Relaxed structures: Ga2Al5P7

In Ga2Al5P7, one P atom in 21 (site 5 of 7) was replaced by Si, As or Se. All runs used one cell of 42 atoms, in which the atoms and the lattice relaxed.

Ga2Al5P7 (R3m), relaxed in r2SCAN:
{"group": "R3m", "cell": {"a": 3.869, "c": 66.333}, "sites": [["Al", "3a", 0, 0, 0.1429], ["Al", "3a", 0, 0, 0.2857], ["Al", "3a", 0, 0, 0.4285], ["Al", "3a", 0, 0, 0.7141], ["Al", "3a", 0, 0, 0.8573], ["Ga", "3a", 0, 0, 0.5715], ["Ga", "3a", 0, 0, 0], ["P", "3a", 0, 0, 0.0356], ["P", "3a", 0, 0, 0.1787], ["P", "3a", 0, 0, 0.3214], ["P", "3a", 0, 0, 0.4643], ["P", "3a", 0, 0, 0.6072], ["P", "3a", 0, 0, 0.7499], ["P", "3a", 0, 0, 0.893]]}

Si substituting for P (site 5 of 7) in Ga2Al5P7 (R3m), 1 in 21, relaxed in r2SCAN:
42
Lattice="0.0005 6.7063 -0.0003 5.8085 3.3536 -0.0005 -1.9348 -1.117 -22.2221" pbc="T T T"
P -0.005 2.233 -19.875
P 3.873 2.243 -19.876
P 1.944 5.586 -19.876
Al 1.928 3.349 -19.088
Al 0.011 6.702 -19.088
Al 3.874 6.718 -19.089
P 1.924 3.346 -16.719
P 0.015 6.699 -16.72
P 3.874 6.723 -16.72
Al 1.937 1.118 -15.9
Al 0.001 4.472 -15.9
Al 3.874 4.472 -15.948
P 0 4.472 -13.503
Si 3.873 4.471 -13.538
P 1.937 7.824 -13.503
Al 0.022 2.248 -12.645
Al 1.914 5.601 -12.644
Al 3.872 8.917 -12.644
P 0.012 2.243 -10.267
P 1.926 5.596 -10.267
P 3.874 8.929 -10.267
Al -0.006 0.004 -9.481
Al 1.944 3.357 -9.481
Al 3.873 6.699 -9.481
P -0.003 0.002 -7.11
P 1.94 3.355 -7.11
P 3.874 6.703 -7.11
Ga 1.937 1.118 -6.326
Ga 0.001 4.471 -6.326
Ga 3.873 4.471 -6.317
P 1.937 1.118 -3.958
P 0.001 4.472 -3.958
P 3.873 4.471 -3.952
Al 0.002 2.236 -3.178
Al 1.936 5.59 -3.174
Al 3.873 8.941 -3.174
P 0 2.236 -0.81
P 3.872 2.235 -0.805
P 1.936 5.589 -0.805
Ga 0 0.002 -0.016
Ga 1.935 3.352 -0.016
Ga 3.875 6.705 -0.017

Si substituting for P (site 5 of 7) in Ga2Al5P7 (R3m), 1 in 21, relaxed in PBEsol:
42
Lattice="0.0006 6.6941 -0.0004 5.7982 3.3476 -0.0007 -1.9307 -1.1147 -22.1799" pbc="T T T"
P -0.005 2.228 -19.841
P 3.867 2.241 -19.841
P 1.942 5.575 -19.841
Al 1.924 3.342 -19.052
Al 0.012 6.689 -19.053
Al 3.868 6.707 -19.053
P 1.921 3.34 -16.687
P 0.016 6.687 -16.688
P 3.868 6.711 -16.688
Al 1.934 1.117 -15.866
Al 0.002 4.464 -15.866
Al 3.868 4.464 -15.92
P 0 4.464 -13.476
Si 3.866 4.463 -13.512
P 1.934 7.809 -13.476
Al 0.022 2.244 -12.622
Al 1.912 5.59 -12.621
Al 3.865 8.901 -12.622
P 0.013 2.239 -10.247
P 1.922 5.586 -10.247
P 3.867 8.913 -10.247
Al -0.007 0.005 -9.462
Al 1.941 3.352 -9.462
Al 3.867 6.686 -9.463
P -0.003 0.003 -7.093
P 1.937 3.35 -7.093
P 3.867 6.691 -7.094
Ga 1.934 1.116 -6.316
Ga 0.001 4.464 -6.316
Ga 3.866 4.463 -6.305
P 0.001 4.464 -3.953
P 1.935 7.81 -3.953
P 3.866 4.463 -3.945
Al 0.002 2.233 -3.172
Al 1.932 5.58 -3.168
Al 3.867 8.925 -3.168
P 0.001 2.232 -0.807
P 3.866 2.231 -0.801
P 1.933 5.579 -0.801
Ga 0 0.003 -0.018
Ga 1.931 3.346 -0.018
Ga 3.868 6.693 -0.018

As substituting for P (site 5 of 7) in Ga2Al5P7 (R3m), 1 in 21, relaxed in r2SCAN:
42
Lattice="0 6.7127 0 5.8134 3.3563 0.0001 -1.938 -1.1189 -22.1495" pbc="T T T"
P -0.003 2.236 -19.794
P 3.875 2.241 -19.794
P 1.941 5.592 -19.794
Al 1.933 3.353 -19.012
Al 0.004 6.71 -19.012
Al 3.875 6.718 -19.012
P 1.93 3.352 -16.637
P 0.008 6.708 -16.637
P 3.876 6.722 -16.637
Al 3.876 4.475 -15.884
Al 1.938 1.119 -15.831
Al 0 4.475 -15.831
P 1.937 1.119 -13.45
P 0 4.475 -13.45
As 3.875 4.475 -13.447
Al 0.044 2.263 -12.628
Al 1.893 5.619 -12.628
Al 3.875 8.899 -12.628
P 0.006 2.241 -10.256
P 1.932 5.597 -10.256
P 3.876 8.944 -10.256
Al -0.002 0.001 -9.469
Al 1.94 3.358 -9.469
Al 3.876 6.71 -9.469
P -0.002 0.001 -7.101
P 1.94 3.357 -7.101
P 3.876 6.71 -7.101
Ga 1.938 1.119 -6.316
Ga 0 4.475 -6.316
Ga 3.875 4.475 -6.31
P 1.938 1.119 -3.949
P 0 4.475 -3.949
P 3.875 4.475 -3.945
Al 0.001 2.238 -3.169
Al 3.876 2.237 -3.167
Al 1.937 5.594 -3.167
P 0 2.238 -0.8
P 3.876 2.237 -0.797
P 1.938 5.594 -0.797
Ga 0 0.001 -0.011
Ga 1.937 3.356 -0.011
Ga 3.877 6.712 -0.011

As substituting for P (site 5 of 7) in Ga2Al5P7 (R3m), 1 in 21, relaxed in PBEsol:
42
Lattice="0 6.7009 0 5.8032 3.3505 0.0001 -1.9347 -1.117 -22.1131" pbc="T T T"
P -0.004 2.232 -19.766
P 3.868 2.238 -19.766
P 1.938 5.582 -19.766
Al 1.929 3.347 -18.983
Al 0.005 6.698 -18.983
Al 3.869 6.707 -18.983
P 1.926 3.346 -16.612
P 0.009 6.696 -16.612
P 3.869 6.711 -16.612
Al 3.869 4.467 -15.861
Al 1.934 1.117 -15.805
Al 0 4.467 -15.805
P 1.934 1.117 -13.429
P 0 4.467 -13.429
As 3.868 4.467 -13.425
Al 0.046 2.26 -12.605
Al 1.888 5.611 -12.605
Al 3.868 8.881 -12.605
P 0.006 2.237 -10.237
P 1.929 5.587 -10.236
P 3.869 8.928 -10.236
Al -0.002 0.001 -9.45
Al 1.937 3.352 -9.45
Al 3.869 6.698 -9.45
P -0.003 0.001 -7.085
P 1.936 3.352 -7.085
P 3.869 6.698 -7.085
Ga 1.934 1.117 -6.306
Ga 0 4.467 -6.306
Ga 3.868 4.467 -6.299
P 1.935 1.117 -3.944
P 0 4.468 -3.944
P 3.869 4.467 -3.939
Al 0.001 2.234 -3.164
Al 1.934 5.585 -3.161
Al 3.869 8.934 -3.161
P 0 2.234 -0.798
P 3.869 2.233 -0.794
P 1.934 5.584 -0.794
Ga 0 0.001 -0.013
Ga 1.933 3.35 -0.013
Ga 3.87 6.7 -0.013

Se substituting for P (site 5 of 7) in Ga2Al5P7 (R3m), 1 in 21, spin-polarized, relaxed in r2SCAN:
42
Lattice="0.0055 6.7059 -0.0041 5.8158 3.3577 -0.0083 -1.915 -1.1056 -22.1238" pbc="T T T"
P 0.027 2.25 -19.766
P 3.901 2.252 -19.772
P 1.966 5.604 -19.772
Al 0.022 0.014 -18.999
Al 1.966 3.369 -19.002
Al 3.904 6.721 -19.007
P 1.951 3.361 -16.615
P 0.039 6.709 -16.618
P 3.901 6.736 -16.623
Al 3.903 4.487 -15.978
Al 1.956 1.13 -15.833
Al 0.022 4.481 -15.833
P 0.015 4.483 -13.459
P 1.96 7.828 -13.463
Se 3.896 4.484 -13.444
Al 0.133 2.311 -12.584
Al 1.843 5.657 -12.581
Al 3.891 8.825 -12.585
P 0.011 2.24 -10.249
P 3.886 2.243 -10.248
P 1.951 5.595 -10.248
Al 0.006 0.006 -9.455
Al 1.949 3.36 -9.46
Al 3.889 6.711 -9.463
P 0.003 0.002 -7.096
P 1.945 3.357 -7.1
P 3.885 6.711 -7.104
Ga 1.941 1.122 -6.308
Ga 0.007 4.472 -6.308
Ga 3.883 4.476 -6.312
P 1.941 1.121 -3.946
P 0.006 4.472 -3.946
P 3.881 4.475 -3.947
Al 0.004 2.236 -3.164
Al 3.879 2.24 -3.168
Al 1.944 5.591 -3.168
P 0.005 2.237 -0.794
P 3.879 2.239 -0.8
P 1.944 5.591 -0.8
Ga 0.001 0.001 -0.01
Ga 1.943 3.356 -0.014
Ga 3.882 6.71 -0.018

Se substituting for P (site 5 of 7) in Ga2Al5P7 (R3m), 1 in 21, spin-polarized, relaxed in PBEsol:
42
Lattice="0.0074 6.693 -0.0046 5.8075 3.3529 -0.0091 -1.9097 -1.1026 -22.0796" pbc="T T T"
P 0.03 2.247 -19.732
P 3.898 2.25 -19.738
P 1.967 5.595 -19.738
Al 0.023 0.015 -18.966
Al 1.966 3.365 -18.97
Al 3.901 6.709 -18.975
P 1.949 3.355 -16.586
P 0.044 6.697 -16.59
P 3.898 6.727 -16.594
Al 3.899 4.481 -15.949
Al 1.955 1.129 -15.807
Al 0.025 4.473 -15.807
P 0.017 4.474 -13.437
Se 3.892 4.476 -13.42
P 1.96 7.815 -13.441
Al 0.131 2.305 -12.555
Al 1.844 5.646 -12.553
Al 3.888 8.811 -12.557
P 0.011 2.236 -10.222
P 3.882 2.243 -10.222
P 1.953 5.585 -10.222
Al 0.009 0.005 -9.43
Al 1.946 3.353 -9.436
Al 3.886 6.702 -9.44
P 0.005 0.003 -7.075
P 1.944 3.352 -7.079
P 3.882 6.7 -7.084
Ga 1.939 1.12 -6.294
Ga 0.009 4.464 -6.294
Ga 3.879 4.469 -6.299
P 1.939 1.12 -3.939
P 0.008 4.464 -3.939
P 3.877 4.468 -3.941
Al 0.005 2.233 -3.158
Al 3.874 2.237 -3.162
Al 1.943 5.581 -3.162
P 0.006 2.233 -0.791
P 3.874 2.237 -0.797
P 1.943 5.581 -0.797
Ga 0.001 0.001 -0.014
Ga 1.941 3.35 -0.017
Ga 3.878 6.698 -0.023
